Relaxed structures: Cs2SnBrI5

In Cs2SnBrI5, one Sn atom in 4 was replaced by Nb or Sb. All runs used one cell of 36 atoms, in which the atoms and the lattice relaxed.

Cs2SnBrI5 (I4mm), relaxed in r2SCAN:
{"group": "I4mm", "cell": {"a": 8.316, "c": 11.672}, "sites": [["Br", "2a", 0, 0, 0.7702], ["Cs", "4b", 0, 0.5, 0.2488], ["I", "2a", 0, 0, 0.2444], ["I", "8c", 0.2448, 0.2448, 0.9976], ["Sn", "2a", 0, 0, 0.9972]]}

Nb substituting for Sn in Cs2SnBrI5 (I4mm), 1 in 4, spin-polarized, relaxed in r2SCAN:
{"group": "I4mm", "cell": {"a": 11.78, "c": 23.072}, "sites": [["Br", "2a", 0, 0, 0.1134], ["Br", "2a", 0, 0, 0.616], ["Br", "4b", 0, 0.5, 0.366], ["Cs", "8c", 0.2469, 0.2469, 0.6248], ["Cs", "8c", 0.2498, 0.2498, 0.3764], ["I", "2a", 0, 0, 0.376], ["I", "2a", 0, 0, 0.8815], ["I", "4b", 0, 0.5, 0.1264], ["I", "8d", 0, 0.2402, 0.0011], ["I", "8d", 0, 0.2446, 0.5008], ["I", "8d", 0, 0.2551, 0.7517], ["I", "8d", 0, 0.2553, 0.2505], ["Nb", "2a", 0, 0, 0.0034], ["Sn", "2a", 0, 0, 0.5009], ["Sn", "4b", 0, 0.5, 0.2513]]}

Nb substituting for Sn in Cs2SnBrI5 (I4mm), 1 in 4, spin-polarized, relaxed in PBEsol:
{"group": "I4mm", "cell": {"a": 11.405, "c": 22.843}, "sites": [["Br", "2a", 0, 0, 0.1138], ["Br", "2a", 0, 0, 0.6172], ["Br", "4b", 0, 0.5, 0.3685], ["Cs", "8c", 0.2427, 0.2427, 0.6277], ["Cs", "8c", 0.247, 0.247, 0.3735], ["I", "2a", 0, 0, 0.3747], ["I", "2a", 0, 0, 0.882], ["I", "4b", 0, 0.5, 0.124], ["I", "8d", 0, 0.2427, 0.0014], ["I", "8d", 0, 0.2467, 0.7523], ["I", "8d", 0, 0.2471, 0.2494], ["I", "8d", 0, 0.2522, 0.5007], ["Nb", "2a", 0, 0, 0.0036], ["Sn", "2a", 0, 0, 0.5005], ["Sn", "4b", 0, 0.5, 0.2515]]}

Sb substituting for Sn in Cs2SnBrI5 (I4mm), 1 in 4, spin-polarized, relaxed in r2SCAN:
{"group": "I4mm", "cell": {"a": 11.748, "c": 23.353}, "sites": [["Br", "2a", 0, 0, 0.1171], ["Br", "2a", 0, 0, 0.6149], ["Br", "4b", 0, 0.5, 0.365], ["Cs", "8c", 0.2492, 0.2492, 0.626], ["Cs", "8c", 0.2497, 0.2497, 0.3753], ["I", "2a", 0, 0, 0.3775], ["I", "2a", 0, 0, 0.8754], ["I", "4b", 0, 0.5, 0.1277], ["I", "8d", 0, 0.2453, 0.501], ["I", "8d", 0, 0.2495, 0.0015], ["I", "8d", 0, 0.2547, 0.251], ["I", "8d", 0, 0.2548, 0.7513], ["Sb", "2a", 0, 0, 0.0014], ["Sn", "2a", 0, 0, 0.5012], ["Sn", "4b", 0, 0.5, 0.2514]]}

Sb substituting for Sn in Cs2SnBrI5 (I4mm), 1 in 4, spin-polarized, relaxed in PBEsol:
{"group": "I4mm", "cell": {"a": 11.47, "c": 22.844}, "sites": [["Br", "2a", 0, 0, 0.1191], ["Br", "2a", 0, 0, 0.6171], ["Br", "4b", 0, 0.5, 0.3672], ["Cs", "8c", 0.249, 0.249, 0.626], ["Cs", "8c", 0.2495, 0.2495, 0.3752], ["I", "2a", 0, 0, 0.3752], ["I", "2a", 0, 0, 0.8736], ["I", "4b", 0, 0.5, 0.1255], ["I", "8d", 0, 0.25, 0.5009], ["I", "8d", 0, 0.2502, 0.7514], ["I", "8d", 0, 0.2502, 0.2508], ["I", "8d", 0, 0.2535, 0.0017], ["Sb", "2a", 0, 0, 0.0014], ["Sn", "2a", 0, 0, 0.5011], ["Sn", "4b", 0, 0.5, 0.2514]]}
